Relaxed structures: TlSbTeO6

One point defect at a time was put into TlSbTeO6: O vacancy; Tl interstitial; Xe interstitial. The perfect cell has 27 atoms. Its lattice was held, and the atoms relaxed.

TlSbTeO6 (P312), relaxed in PBEsol:
{"group": "P312", "cell": {"a": 5.281, "c": 6.196}, "sites": [["O", "6l", 0.3879, 0.008, 0.6796], ["Sb", "1d", "1/3", "2/3", 0.5], ["Te", "1f", "2/3", "1/3", 0.5], ["Tl", "1a", 0, 0, 0]]}

A neutral O vacancy in TlSbTeO6 (P312), 27-atom cell, relaxed in r2SCAN:
26
Lattice="5.2605 0 6.2785 -2.6302 4.5557 6.2785 -2.6302 -4.5557 6.2785" pbc="T T T"
O -0.894 -1.679 4.179
O -1.049 1.786 4.281
Tl -2.525 -4.397 6.346
Tl -0.076 -0.322 6.46
O 1.152 1.53 8.134
O -1.683 2.707 8.102
O -2.037 0.061 8.286
O -1.599 -2.778 8.42
O 3.287 -0.026 8.358
O 0.915 -1.897 8.507
Sb 0.071 2.848 9.028
Te -2.662 1.563 9.344
Te 2.705 1.495 9.398
Sb -2.62 -1.468 9.451
Sb 2.594 -1.528 9.511
Te -0.064 -3.097 9.715
O 1.596 2.801 10.312
O -1.011 1.882 10.372
O -3.24 0.13 10.498
O 2.024 0.098 10.536
O -1.025 -1.582 10.606
O 1.679 -2.699 10.761
Tl -0.041 0.079 12.549
O -2.12 -0.051 14.512
O 1.006 -1.774 14.582
O 0.968 1.726 14.627

A neutral O vacancy in TlSbTeO6 (P312), 27-atom cell, relaxed in PBEsol:
26
Lattice="5.2813 0 6.1956 -2.6406 4.5737 6.1956 -2.6406 -4.5737 6.1956" pbc="T T T"
O -0.899 -1.686 4.155
O -1.051 1.79 4.254
Tl -2.534 -4.407 6.266
Tl -0.091 -0.298 6.371
O 1.158 1.533 8
O -1.686 2.717 7.97
O 3.302 -0.026 8.223
O -2.046 0.061 8.153
O -1.604 -2.783 8.275
O 0.923 -1.902 8.362
Sb 0.073 2.855 8.907
Te -2.671 1.569 9.224
Sb -2.63 -1.476 9.329
Te 2.716 1.499 9.278
Sb 2.606 -1.534 9.387
Te -0.061 -3.107 9.575
O 1.602 2.812 10.205
O -1.014 1.895 10.269
O -3.252 0.129 10.39
O 2.033 0.095 10.428
O -1.033 -1.594 10.494
O 1.684 -2.714 10.641
Tl -0.051 0.064 12.39
O -2.126 -0.056 14.295
O 1.008 -1.779 14.367
O 0.975 1.736 14.408

A neutral Tl interstitial in TlSbTeO6 (P312), 27-atom cell, relaxed in r2SCAN:
{"group": "R32", "cell": {"a": 9.111, "c": 18.836}, "sites": [["O", "18f", 0.0696, 0.2043, 0.9397], ["O", "18f", 0.0771, 0.2154, 0.2679], ["O", "18f", 0.0862, 0.2058, 0.6162], ["Sb", "3a", 0, 0, 0], ["Sb", "6c", 0, 0, 0.3207], ["Te", "9d", 0, 0.333, 0], ["Tl", "3b", 0, 0, 0.5], ["Tl", "9e", 0, 0.6288, 0.5]]}

A neutral Tl interstitial in TlSbTeO6 (P312), 27-atom cell, relaxed in PBEsol:
{"group": "R32", "cell": {"a": 9.147, "c": 18.587}, "sites": [["O", "18f", 0.0694, 0.204, 0.4382], ["O", "18f", 0.0771, 0.2154, 0.7663], ["O", "18f", 0.0862, 0.2055, 0.115], ["Sb", "3b", 0, 0, 0.5], ["Sb", "6c", 0, 0, 0.1798], ["Te", "9e", 0, 0.3329, 0.5], ["Tl", "3a", 0, 0, 0], ["Tl", "9d", 0, 0.6324, 0]]}

A neutral Xe interstitial in TlSbTeO6 (P312), 27-atom cell, relaxed in r2SCAN:
{"group": "R32", "cell": {"a": 9.111, "c": 18.836}, "sites": [["O", "18f", 0.0613, 0.2004, 0.9385], ["O", "18f", 0.0794, 0.22, 0.2675], ["O", "18f", 0.0973, 0.2136, 0.6227], ["Sb", "3a", 0, 0, 0], ["Sb", "6c", 0, 0, 0.3194], ["Te", "9d", 0, 0.3318, 0], ["Tl", "9e", 0, 0.6287, 0.5], ["Xe", "3b", 0, 0, 0.5]]}

A neutral Xe interstitial in TlSbTeO6 (P312), 27-atom cell, relaxed in PBEsol:
{"group": "R32", "cell": {"a": 9.147, "c": 18.587}, "sites": [["O", "18f", 0.0611, 0.2002, 0.4368], ["O", "18f", 0.0795, 0.2199, 0.766], ["O", "18f", 0.0977, 0.2138, 0.1215], ["Sb", "3b", 0, 0, 0.5], ["Sb", "6c", 0, 0, 0.1809], ["Te", "9e", 0, 0.3316, 0.5], ["Tl", "9d", 0, 0.6328, 0], ["Xe", "3a", 0, 0, 0]]}
